Relaxed structures: CuBiO3

The outermost plane of Bi on both faces of a (001) film of CuBiO3 was replaced by P, As or Sb. The film has 30 atoms in its cell. They relaxed, at the in-plane lattice that an earlier step gave it.

A (001) film of CuBiO3, about 13 Å thick (on the ordered crystal's own axes), relaxed in PBEsol:
30
Lattice="6.2226 0 0 0 5.1563 0 0 0 24.2585" pbc="T T F"
O 1.606 0.068 6.575
Bi 3.533 1.021 6.744
O 3.693 4.142 7.398
O 0.205 3.071 7.516
Cu 1.946 3.703 7.468
Cu 0.572 1.442 8.325
O 2.347 2.077 8.304
O 5.034 0.968 8.462
Bi 5.313 4.017 9.206
O 0.965 0.002 9.377
O 0.587 2.58 10.688
Bi 2.518 1.497 10.833
O 2.724 3.557 11.593
Cu 0.991 4.045 11.685
O 5.442 4.64 11.74
O 1.368 0.516 12.518
Cu 5.819 1.111 12.573
O 4.086 1.599 12.666
Bi 4.292 3.659 13.426
O 0.001 2.576 13.571
O 5.846 5.155 14.882
Bi 1.497 1.139 15.052
O 1.776 4.189 15.797
Cu 0.016 3.714 15.933
O 4.463 3.079 15.954
O 0.382 2.085 16.743
Cu 4.864 1.453 16.79
O 3.118 1.015 16.86
Bi 3.277 4.136 17.515
O 5.204 5.088 17.683

A (001) film of CuBiO3, about 13 Å thick (on the ordered crystal's own axes), relaxed in r2SCAN:
30
Lattice="6.2226 0 0 0 5.1563 0 0 0 24.2585" pbc="T T F"
O 1.57 0.06 6.526
Bi 3.497 1.008 6.692
Cu 1.911 3.703 7.425
O 3.655 4.148 7.359
O 0.171 3.075 7.496
O 2.321 2.068 8.247
Cu 0.547 1.44 8.286
O 5.014 0.96 8.403
Bi 5.285 4.034 9.164
O 0.933 0 9.336
O 0.585 2.58 10.682
Bi 2.509 1.51 10.833
O 2.713 3.55 11.595
Cu 0.985 4.043 11.681
O 5.44 4.639 11.759
O 1.371 0.518 12.5
Cu 5.826 1.114 12.577
O 4.097 1.606 12.663
Bi 4.301 3.647 13.426
O 0.003 2.576 13.577
O 5.877 0 14.922
Bi 1.525 1.122 15.094
O 1.796 4.196 15.855
O 4.49 3.088 16.012
Cu 0.04 3.716 15.972
Cu 4.899 1.454 16.834
O 0.417 2.081 16.762
O 3.156 1.008 16.899
Bi 3.313 4.148 17.567
O 5.241 5.096 17.732

A (001) film of CuBiO3, about 13 Å thick (on the ordered crystal's own axes), with P for the outermost Bi, relaxed in PBEsol:
30
Lattice="6.2226 0 0 0 5.1563 0 0 0 24.1085" pbc="T T F"
O 1.398 0.219 6.464
P 2.758 0.943 6.913
Cu 1.636 3.818 7.472
O 6.151 3.164 7.587
O 3.221 4.747 7.743
O 2.143 2.021 8.065
Cu 0.312 1.594 8.494
O 4.81 1.184 8.828
Bi 5.083 4.216 9.276
O 0.792 0.082 9.385
O 0.615 2.615 10.583
Bi 2.537 1.512 10.745
O 2.757 3.585 11.492
Cu 1.01 4.055 11.602
O 5.44 4.609 11.683
O 1.371 0.548 12.426
Cu 5.801 1.101 12.506
O 4.054 1.571 12.616
Bi 4.274 3.644 13.363
O 6.195 2.541 13.526
O 6.019 5.075 14.724
Bi 1.727 0.941 14.833
O 2.001 3.972 15.28
Cu 0.276 3.562 15.615
O 4.668 3.135 16.044
O 3.589 0.409 16.365
O 0.659 1.992 16.522
Cu 5.175 1.338 16.636
P 4.052 4.214 17.195
O 5.413 4.937 17.645

A (001) film of CuBiO3, about 13 Å thick (on the ordered crystal's own axes), with P for the outermost Bi, relaxed in r2SCAN:
30
Lattice="6.2226 0 0 0 5.1563 0 0 0 24.1085" pbc="T T F"
O 1.306 0.192 6.453
P 2.693 0.925 6.804
Cu 1.624 3.795 7.409
O 6.148 3.151 7.562
O 3.201 4.748 7.623
O 2.134 2.003 7.982
Cu 0.314 1.571 8.454
O 4.823 1.177 8.8
Bi 5.071 4.227 9.228
O 0.781 0.062 9.353
O 0.616 2.61 10.589
Bi 2.526 1.519 10.757
O 2.743 3.575 11.509
Cu 1.001 4.052 11.603
O 5.436 4.613 11.686
O 1.374 0.543 12.423
Cu 5.809 1.105 12.506
O 4.068 1.582 12.599
Bi 4.284 3.638 13.351
O 6.195 2.546 13.519
O 6.03 5.094 14.755
Bi 1.74 0.93 14.881
O 1.988 3.979 15.308
Cu 0.274 3.586 15.654
O 4.677 3.154 16.126
O 3.61 0.409 16.486
O 0.663 2.005 16.546
Cu 5.187 1.361 16.7
P 4.117 4.231 17.304
O 5.504 4.964 17.655

A (001) film of CuBiO3, about 13 Å thick (on the ordered crystal's own axes), with As for the outermost Bi, relaxed in PBEsol:
30
Lattice="6.2226 0 0 0 5.1563 0 0 0 24.1085" pbc="T T F"
O 1.52 0.132 6.502
As 3.108 0.925 6.854
Cu 1.788 3.741 7.446
O 0.064 3.105 7.494
O 3.436 4.466 7.617
O 2.245 2.038 8.17
Cu 0.426 1.502 8.346
O 4.913 1.053 8.549
Bi 5.206 4.111 9.203
O 0.876 0.044 9.335
O 0.597 2.593 10.604
Bi 2.521 1.502 10.747
O 2.736 3.566 11.505
Cu 0.998 4.047 11.609
O 5.442 4.629 11.674
O 1.369 0.527 12.434
Cu 5.812 1.109 12.5
O 4.075 1.59 12.604
Bi 4.289 3.654 13.362
O 6.214 2.563 13.505
O 5.934 5.112 14.773
Bi 1.605 1.045 14.905
O 1.897 4.103 15.559
Cu 0.162 3.654 15.763
O 4.566 3.119 15.938
O 3.374 0.69 16.492
O 0.524 2.051 16.614
Cu 5.023 1.416 16.663
As 3.702 4.231 17.255
O 5.291 5.024 17.606

A (001) film of CuBiO3, about 13 Å thick (on the ordered crystal's own axes), with As for the outermost Bi, relaxed in r2SCAN:
30
Lattice="6.2226 0 0 0 5.1563 0 0 0 24.1085" pbc="T T F"
O 1.413 0.129 6.451
As 2.985 0.926 6.758
Cu 1.724 3.751 7.407
O 0.011 3.112 7.493
O 3.364 4.513 7.561
O 2.206 2.035 8.09
Cu 0.392 1.507 8.342
O 4.895 1.069 8.564
Bi 5.151 4.146 9.172
O 0.841 0.034 9.304
O 0.6 2.592 10.602
Bi 2.514 1.513 10.755
O 2.728 3.561 11.512
Cu 0.993 4.044 11.605
O 5.438 4.628 11.686
O 1.372 0.528 12.422
Cu 5.817 1.112 12.503
O 4.083 1.595 12.597
Bi 4.296 3.644 13.354
O 6.21 2.565 13.506
O 5.97 5.122 14.804
Bi 1.659 1.01 14.936
O 1.916 4.088 15.544
Cu 0.196 3.649 15.767
O 4.605 3.122 16.019
O 3.447 0.643 16.547
O 0.577 2.044 16.616
Cu 5.086 1.405 16.701
As 3.826 4.23 17.351
O 5.398 5.027 17.657

A (001) film of CuBiO3, about 13 Å thick (on the ordered crystal's own axes), with Sb for the outermost Bi, relaxed in PBEsol:
30
Lattice="6.2226 0 0 0 5.1563 0 0 0 24.1085" pbc="T T F"
O 1.634 0.093 6.529
Sb 3.469 0.976 6.751
O 0.208 3.084 7.438
Cu 1.946 3.703 7.395
O 3.664 4.234 7.41
Cu 0.557 1.451 8.234
O 2.361 2.051 8.201
O 5.009 0.986 8.362
Bi 5.318 4.031 9.133
O 0.948 0.025 9.305
O 0.591 2.584 10.609
Bi 2.517 1.497 10.756
O 2.725 3.558 11.517
Cu 0.993 4.046 11.61
O 5.443 4.638 11.667
O 1.368 0.518 12.442
Cu 5.818 1.11 12.498
O 4.086 1.599 12.592
Bi 4.294 3.66 13.352
O 6.22 2.572 13.5
O 5.863 5.131 14.804
Bi 1.493 1.125 14.975
O 1.801 4.171 15.746
O 4.45 3.105 15.908
Cu 0.031 3.706 15.874
O 3.146 0.922 16.699
Cu 4.864 1.453 16.713
O 0.38 2.072 16.671
Sb 3.342 4.181 17.358
O 5.177 5.063 17.579

A (001) film of CuBiO3, about 13 Å thick (on the ordered crystal's own axes), with Sb for the outermost Bi, relaxed in r2SCAN:
30
Lattice="6.2226 0 0 0 5.1563 0 0 0 24.1085" pbc="T T F"
O 1.592 0.083 6.484
Sb 3.423 0.963 6.703
O 0.166 3.088 7.421
Cu 1.905 3.701 7.355
O 3.617 4.243 7.38
O 2.329 2.04 8.141
Cu 0.525 1.449 8.199
O 4.982 0.979 8.309
Bi 5.281 4.048 9.094
O 0.909 0.024 9.266
O 0.589 2.584 10.604
Bi 2.507 1.509 10.757
O 2.715 3.552 11.519
Cu 0.986 4.043 11.606
O 5.44 4.637 11.685
O 1.37 0.519 12.423
Cu 5.824 1.113 12.503
O 4.095 1.605 12.59
Bi 4.303 3.648 13.352
O 6.221 2.572 13.505
O 5.901 5.133 14.842
Bi 1.529 1.108 15.014
O 1.828 4.177 15.799
Cu 0.063 3.707 15.91
O 4.481 3.117 15.967
O 3.193 0.914 16.728
O 0.422 2.068 16.687
Cu 4.906 1.455 16.753
Sb 3.388 4.194 17.406
O 5.218 5.073 17.625
